Relaxed structures: Sr2ScNbO6

In Sr2ScNbO6, every Sc atom was replaced by Y or La. Each began in the structure of Sr2ScNbO6, and the atoms and the lattice relaxed within its symmetry.

Sr2ScNbO6 (C2/m), relaxed in BEEF-vdW (VASP):
{"group": "C2/m", "cell": {"a": 9.957, "b": 5.762, "c": 5.787, "beta": 125.42}, "sites": [["Nb", "2d", 0, 0.5, 0.5], ["O", "4i", 0.2426, 0.5, 0.8081], ["O", "8j", 0.035, 0.256, 0.2926], ["Sc", "2a", 0, 0, 0], ["Sr", "4i", 0.2498, 0, 0.7435]]}

Sr2YNbO6 (C2/m), relaxed in PBEsol (VASP):
{"group": "C2/m", "cell": {"a": 9.993, "b": 5.818, "c": 5.852, "beta": 125.02}, "sites": [["Nb", "2d", 0, 0.5, 0.5], ["O", "4i", 0.2338, 0.5, 0.8244], ["O", "8j", 0.0509, 0.2611, 0.3169], ["Sr", "4i", 0.248, 0, 0.7338], ["Y", "2a", 0, 0, 0]]}

Sr2YNbO6 (C2/m), relaxed in r2SCAN (VASP):
{"group": "C2/m", "cell": {"a": 10.057, "b": 5.85, "c": 5.884, "beta": 125.07}, "sites": [["Nb", "2d", 0, 0.5, 0.5], ["O", "4i", 0.2336, 0.5, 0.8216], ["O", "8j", 0.0491, 0.2616, 0.3155], ["Sr", "4i", 0.2481, 0, 0.7352], ["Y", "2a", 0, 0, 0]]}

Sr2YNbO6 (C2/m), relaxed in BEEF-vdW (VASP):
{"group": "C2/m", "cell": {"a": 10.151, "b": 5.912, "c": 5.928, "beta": 125.04}, "sites": [["Nb", "2d", 0, 0.5, 0.5], ["O", "4i", 0.2335, 0.5, 0.8209], ["O", "8j", 0.0486, 0.2619, 0.3148], ["Sr", "4i", 0.2483, 0, 0.735], ["Y", "2a", 0, 0, 0]]}

Sr2LaNbO6 (C2/m), unstable to distortion according to a learned potential, relaxed in BEEF-vdW (VASP):
{"group": "C2/m", "cell": {"a": 10.309, "b": 6.04, "c": 6.061, "beta": 124.12}, "sites": [["La", "2a", 0, 0, 0], ["Nb", "2d", 0, 0.5, 0.5], ["O", "4i", 0.2226, 0.5, 0.829], ["O", "8j", 0.0613, 0.2665, 0.3365], ["Sr", "4i", 0.2462, 0, 0.7248]]}

Sr2YNbO6 (C2/m), held on the lattice of Sr2ScNbO6, relaxed in HSE06 (VASP):
{"group": "C2/m", "cell": {"a": 9.843, "b": 5.695, "c": 5.721, "beta": 125.42}, "sites": [["Nb", "2d", 0, 0.5, 0.5], ["O", "4i", 0.2349, 0.5, 0.8273], ["O", "8j", 0.0512, 0.2612, 0.3168], ["Sr", "4i", 0.2497, 0, 0.7374], ["Y", "2a", 0, 0, 0]]}

Sr2YNbO6 (C2/m), held on the lattice of Sr2ScNbO6, relaxed in PBEsol (VASP):
{"group": "C2/m", "cell": {"a": 9.811, "b": 5.676, "c": 5.712, "beta": 125.46}, "sites": [["Nb", "2d", 0, 0.5, 0.5], ["O", "4i", 0.2356, 0.5, 0.8317], ["O", "8j", 0.0539, 0.2603, 0.3189], ["Sr", "4i", 0.2498, 0, 0.7366], ["Y", "2a", 0, 0, 0]]}

Sr2YNbO6 (C2/m), held on the lattice of Sr2ScNbO6, relaxed in r2SCAN (VASP):
{"group": "C2/m", "cell": {"a": 9.868, "b": 5.707, "c": 5.741, "beta": 125.46}, "sites": [["Nb", "2d", 0, 0.5, 0.5], ["O", "4i", 0.2354, 0.5, 0.8288], ["O", "8j", 0.052, 0.2608, 0.3173], ["Sr", "4i", 0.2497, 0, 0.7375], ["Y", "2a", 0, 0, 0]]}

Sr2YNbO6 (C2/m), held on the lattice of Sr2ScNbO6, relaxed in BEEF-vdW (VASP):
{"group": "C2/m", "cell": {"a": 9.957, "b": 5.762, "c": 5.787, "beta": 125.42}, "sites": [["Nb", "2d", 0, 0.5, 0.5], ["O", "4i", 0.2352, 0.5, 0.8281], ["O", "8j", 0.0514, 0.261, 0.3166], ["Sr", "4i", 0.2497, 0, 0.7372], ["Y", "2a", 0, 0, 0]]}
